Crystal record: Sr2V6O13 (Cm)

The starting structure is that of Ba2Ti6O13 (C2/m), with Ti replaced by V, and Ba replaced by Sr.

VASP relaxed the atoms and the lattice in PBE+U, with PBE PAW potentials (O, V_pv, Sr_sv), a 520 eV cutoff, Gaussian smearing of 0.05 eV, U = 3.25 eV on V d and 6×6×3 k-points along the computed cell's own vectors. r2SCAN was run once at that geometry, with no U, from the same starting spins. The spins are collinear and spin–orbit coupling is left out, so no moment has an orbital part. An atom's moment is the part within a sphere round it, so the atoms' moments needn't add up to the cell's. In a test, such moments on V to Ni lay typically 0.2 to 0.4 μB from measured ordered moments. In a test, a search of spin orders like the one below ended with antiparallel spins for three in four known antiferromagnets, and with parallel ones for seven in eight ferromagnets.

Computing times, on virtual CPUs of a shared server
Method | k-points | Work | Runs | Total CPU time
PBE+U (VASP) | 6×6×3 | 1 cell of 21 atoms, relaxed | 26 | 64 h
r2SCAN (VASP) | 6×6×3 | 1 cell of 21 atoms, fixed geometry | 1 | 2.8 h
A total includes any relaxation, mostly from another method's geometry, and further runs for band edges, spin states, other properties or references, whose cells and meshes can differ.

The PBE+U formation energy is against the pure elements, each relaxed by the same method but with no U on V. It includes the fitted corrections of Wang et al. (2021) that the Materials Project uses: −0.687 eV for each O and −1.700 eV for each V. In a test on known compounds, such values lay typically 0.05 eV per atom from measured enthalpies, and over 0.18 in one case of ten. It doesn't show whether the crystal is stable against other compounds.

Property | Method and value
Net spin moment of the 21-atom cell | PBE+U gives 8.00 μB, r2SCAN gives 8.00 μB
Formation energy | PBE+U gives −2.687 eV/atom
Volume | PBE+U gives 12.61 Å³ per atom

In PBE+U the state given has parallel spins, and a gap at the computed k-points. Its spins started with sizes of 3 μB on V. The crystal was first relaxed from a start with parallel spins, and two other patterns of signs were then tried at that geometry. The first state was taken further. The nearest other had antiparallel spins that cancel, and lay 51 meV per atom of V above it. An order that wasn't tried may lie lower. While the symmetry was kept, the lowest of these states had partly filled d levels and no gap. So it was relaxed again with no symmetry, which lets the d orbitals fill otherwise. That lowered it by 22 meV per atom, and gave the structure and values here. The orders weren't compared again. Any distortions of under 0.02 Å were then averaged out. The crystal started in the space group C2/m and ended in Cm. That change may belong to this one state at 0 K, and need not be seen in a sample.

The crystal is monoclinic (Cm). Its 21-atom cell in JSON:
{"lattice_angstrom": [[0.0, -3.9625, 0.0], [-7.4131, 1.9812, -0.0198], [1.2408, 0.0, -9.0111]], "species": ["O", "O", "O", "O", "O", "O", "O", "O", "O", "O", "O", "O", "O", "V", "V", "V", "V", "V", "V", "Sr", "Sr"], "fractional": [[0.5047, 0.0053, 0.9885], [0.4342, 0.8644, 0.7067], [0.5632, 0.1224, 0.2992], [0.3761, 0.7483, 0.3867], [0.6291, 0.2541, 0.6152], [0.341, 0.6779, 0.0856], [0.6734, 0.3428, 0.9068], [0.2009, 0.3977, 0.4311], [0.8678, 0.7316, 0.8806], [0.1376, 0.2711, 0.114], [0.2645, 0.5249, 0.7537], [0.7395, 0.475, 0.2545], [0.8023, 0.6006, 0.5723], [0.6693, 0.3346, 0.439], [0.3329, 0.6617, 0.5582], [0.2585, 0.513, 0.2328], [0.7435, 0.4829, 0.7695], [0.6219, 0.2398, 0.1035], [0.3819, 0.7599, 0.9057], [0.0445, 0.0849, 0.7869], [0.9561, 0.9082, 0.23]]}

Spin moments in μB, in the same order of atoms:
PBE+U: −0.03 −0.01 0.01 −0.08 −0.06 −0.10 −0.11 −0.02 −0.01 −0.03 −0.01 0.00 −0.02 1.07 1.07 1.81 1.15 1.78 1.20 0.00 0.00
r2SCAN: −0.08 −0.01 0.02 −0.09 −0.09 −0.11 −0.12 −0.02 0.00 −0.05 0.00 0.01 −0.01 1.12 1.10 1.69 1.19 1.65 1.27 0.00 0.01